Crystal record: Zr8As3P (I4mm)

This crystal was derived from Sc2As (P4/nmm) by replacing Sc by Zr, then replacing 25% of the As by P in an ordered pattern.

Method
Structure relaxed by r2SCAN in a DFT program. Relaxed separately: PBEsol and the machine-learned potential MACE-MPA-0.

Computing times, on virtual CPUs of a shared AMD EPYC server
Method | k-points | One run
r2SCAN | 6×6×6 | 82 s on 1 CPU
PBEsol | 6×6×6 | 44 s on 1 CPU
MACE-MPA-0 | n/a | under 1 s on 1 CPU
One run is the wall time to compute the 12-atom cell from scratch, at fixed geometry with those k-points, plus any analysis of its bands, orbitals and charges, which differs between methods.

The formation energy's elemental references include orthorhombic P. The density of states is a broadened average over interpolated bands, and can be 20% or more from the value at the Fermi level itself. The k-mesh alone can make changes of about 3% in the density of states, so its trend here is hardly resolved.

Structure
data_Zr8As3P
_symmetry_space_group_name_H-M 'I4mm'
_symmetry_Int_Tables_number 107
_cell_length_a 5.517
_cell_length_b 5.517
_cell_length_c 15.377
_cell_angle_alpha 90
_cell_angle_beta 90
_cell_angle_gamma 90
loop_
_atom_site_label
_atom_site_fract_x
_atom_site_fract_y
_atom_site_fract_z
Zr1 0.249 0.249 0.2486
Zr2 0 0 0.936
Zr3 0 0 0.4332
Zr4 0 0.5 0.0681
P1 0 0 0.1153
As1 0 0 0.6138
As2 0 0.5 0.3857

Properties
Property | r2SCAN | PBEsol | MACE-MPA-0
Formation energy (eV/atom) | −1.021 | −0.987 | −0.905
Volume per atom (Å³) | 19.50 | 18.91 | 18.92
Bulk modulus (GPa) | n/a | 138 | 147
Density of states within 0.4 eV of E_F (states/eV per atom) | 0.56 | 0.59 | n/a
Shear modulus (GPa) | n/a | 57 | 64
Debye temperature from elasticity (K) | n/a | 353 | 372

It has no band gap in r2SCAN, and the states at the Fermi level are mainly Zr d.

Stability
At 0 K, r2SCAN finds no imaginary vibration at the zone centre. Its r2SCAN energy of mixing from Zr2As and Zr2P in the P4/nmm structure is +4 meV/atom.